Relaxed structures: GeSiO4

Biaxial strain was applied to GeSiO4 in the (001) plane. Positive strain is tensile. Indices refer to the conventional cell of the ordered crystal (Cmmm). On the tetragonal axes of the simpler crystal in which Si and Ge aren't told apart, (001) is of the type {001}. The atoms and the rest of the lattice relaxed, so that the only stress is the imposed one.

GeSiO4 (Cmmm), relaxed in r2SCAN (VASP):
{"group": "Cmmm", "cell": {"a": 6.047, "b": 6.112, "c": 2.776}, "sites": [["Ge", "2c", 0, 0.5, 0.5], ["O", "4g", 0.2034, 0.5, 0], ["O", "4j", 0, 0.1862, 0.5], ["Si", "2a", 0, 0, 0]]}

GeSiO4 (Cmmm), relaxed in GAM (VASP):
{"group": "Cmmm", "cell": {"a": 6.137, "b": 6.231, "c": 2.786}, "sites": [["Ge", "2c", 0, 0.5, 0.5], ["O", "4g", 0.2015, 0.5, 0], ["O", "4j", 0, 0.1826, 0.5], ["Si", "2a", 0, 0, 0]]}

GeSiO4 (Cmmm), -2% biaxial strain in the (001) plane, relaxed in r2SCAN (VASP):
{"group": "Cmmm", "cell": {"a": 5.926, "b": 5.99, "c": 2.809}, "sites": [["Ge", "2c", 0, 0.5, 0.5], ["O", "4g", 0.2045, 0.5, 0], ["O", "4j", 0, 0.1877, 0.5], ["Si", "2a", 0, 0, 0]]}

GeSiO4 (Cmmm), -2% biaxial strain in the (001) plane, relaxed in PBEsol (VASP):
{"group": "Cmmm", "cell": {"a": 5.941, "b": 6.007, "c": 2.82}, "sites": [["Ge", "2c", 0, 0.5, 0.5], ["O", "4g", 0.2042, 0.5, 0], ["O", "4j", 0, 0.1874, 0.5], ["Si", "2a", 0, 0, 0]]}

GeSiO4 (Cmmm), -2% biaxial strain in the (001) plane, relaxed in GAM (VASP):
{"group": "Cmmm", "cell": {"a": 6.015, "b": 6.107, "c": 2.821}, "sites": [["Ge", "2c", 0, 0.5, 0.5], ["O", "4g", 0.2037, 0.5, 0], ["O", "4j", 0, 0.1851, 0.5], ["Si", "2a", 0, 0, 0]]}

GeSiO4 (Cmmm), -1% biaxial strain in the (001) plane, relaxed in r2SCAN (VASP):
{"group": "Cmmm", "cell": {"a": 5.987, "b": 6.051, "c": 2.792}, "sites": [["Ge", "2c", 0, 0.5, 0.5], ["O", "4g", 0.2041, 0.5, 0], ["O", "4j", 0, 0.187, 0.5], ["Si", "2a", 0, 0, 0]]}

GeSiO4 (Cmmm), -1% biaxial strain in the (001) plane, relaxed in GAM (VASP):
{"group": "Cmmm", "cell": {"a": 6.076, "b": 6.169, "c": 2.803}, "sites": [["Ge", "2c", 0, 0.5, 0.5], ["O", "4g", 0.2027, 0.5, 0], ["O", "4j", 0, 0.1839, 0.5], ["Si", "2a", 0, 0, 0]]}

GeSiO4 (Cmmm), +1% biaxial strain in the (001) plane, relaxed in r2SCAN (VASP):
{"group": "Cmmm", "cell": {"a": 6.108, "b": 6.174, "c": 2.761}, "sites": [["Ge", "2c", 0, 0.5, 0.5], ["O", "4g", 0.2026, 0.5, 0], ["O", "4j", 0, 0.1852, 0.5], ["Si", "2a", 0, 0, 0]]}

GeSiO4 (Cmmm), +1% biaxial strain in the (001) plane, relaxed in GAM (VASP):
{"group": "Cmmm", "cell": {"a": 6.199, "b": 6.294, "c": 2.771}, "sites": [["Ge", "2c", 0, 0.5, 0.5], ["O", "4g", 0.2002, 0.5, 0], ["O", "4j", 0, 0.1811, 0.5], ["Si", "2a", 0, 0, 0]]}

GeSiO4 (Cmmm), +2% biaxial strain in the (001) plane, relaxed in r2SCAN (VASP):
{"group": "Cmmm", "cell": {"a": 6.168, "b": 6.235, "c": 2.747}, "sites": [["Ge", "2c", 0, 0.5, 0.5], ["O", "4g", 0.2016, 0.5, 0], ["O", "4j", 0, 0.184, 0.5], ["Si", "2a", 0, 0, 0]]}

GeSiO4 (Cmmm), +2% biaxial strain in the (001) plane, relaxed in GAM (VASP):
{"group": "Cmmm", "cell": {"a": 6.26, "b": 6.356, "c": 2.757}, "sites": [["Ge", "2c", 0, 0.5, 0.5], ["O", "4g", 0.1988, 0.5, 0], ["O", "4j", 0, 0.1795, 0.5], ["Si", "2a", 0, 0, 0]]}

GeSiO4 (Cmmm), +2% biaxial strain in the (001) plane, other dimensions held, relaxed in r2SCAN (VASP):
{"group": "Cmmm", "cell": {"a": 6.168, "b": 6.235, "c": 2.776}, "sites": [["Ge", "2c", 0, 0.5, 0.5], ["O", "4g", 0.2014, 0.5, 0], ["O", "4j", 0, 0.184, 0.5], ["Si", "2a", 0, 0, 0]]}

GeSiO4 (Cmmm), +2% biaxial strain in the (001) plane, other dimensions held, relaxed in GAM (VASP):
{"group": "Cmmm", "cell": {"a": 6.26, "b": 6.356, "c": 2.786}, "sites": [["Ge", "2c", 0, 0.5, 0.5], ["O", "4g", 0.1989, 0.5, 0], ["O", "4j", 0, 0.1796, 0.5], ["Si", "2a", 0, 0, 0]]}
